Computed properties of NaCd2InSe4 (I-42m)

NaCd2InSe4 was built from AgCd2InSe4 (I-42m) by replacing Ag by Na.

Method
We optimised the atoms and lattice with plane-wave PBEsol in VASP, keeping the symmetry. We then ran G0W0@PBE (VASP) on the result. For comparison we relaxed it with the machine-learned potential PET-OMAD-S+D3(BJ).

Computing times, on virtual CPUs of a shared Intel Xeon server
Method | k-points | One run
PBEsol (VASP) | 6×6×6 | 3.9 min on 1 CPU
MS0 (VASP) | 6×6×6 | 3.2 min on 8 CPUs
HSE12s (VASP) | 3×3×3 | 4.8 min on 8 CPUs
HSE06 (VASP) | 3×3×3 | 3.6 min on 16 CPUs
G0W0@PBE (VASP) | 3×3×3 | 20 min on 16 CPUs
evGW@r2SCAN (VASP) | 2×2×2 | 10 min on 16 CPUs
PET-OMAD-S+D3(BJ) | n/a | under 1 s on 1 CPU
One run is the wall time to compute the 8-atom cell from scratch, at fixed geometry with those k-points, plus any analysis of its bands, orbitals and charges, which differs between methods. Semilocal runs correct the energies, forces and stresses of HSE06 (VASP) for a coarse k-mesh, and a single run's time leaves them out.

The G0W0@PBE gap is rough, as its basis and k-mesh aren't fully converged.

Structure
The crystal is tetragonal (I-42m). Its primitive cell in POSCAR format:
NaCd2InSe4
1.0
-3.1499 3.1499 5.8948
3.1499 -3.1499 5.8948
3.1499 3.1499 -5.8948
Se Na Cd In
4 1 2 1
Direct
0.1357 0.6077 0
0.3923 0.3923 0.528
0.6077 0.1357 0
0.8643 0.8643 0.472
0 0 0
0.25 0.75 0.5
0.75 0.25 0.5
0.5 0.5 0

Properties
Property | PBEsol | G0W0@PBE | PET-OMAD-S+D3(BJ)
Band gap (eV) | 0.90 | 1.90 | n/a
Formation energy (eV/atom) | −0.652 | n/a | −0.585
Volume per atom (Å³) | 29.24 | n/a | 28.10
Bulk modulus (GPa) | 41 | n/a | 45
Harmonic-mean electron mass (m_e) | 0.113 | n/a | n/a

In PBEsol the gap is direct; the valence edge is mainly Se p; the conduction edge is mainly Se s and Cd s. evGW@r2SCAN tends to overestimate gaps. The self-consistent evGW@r2SCAN in the program VASP gives a band gap of 2.31 eV. The hybrid HSE06 in the program VASP disagrees on the formation energy, giving −0.845 eV/atom.

Stability
At 0 K, PBEsol finds no imaginary vibration at the zone centre.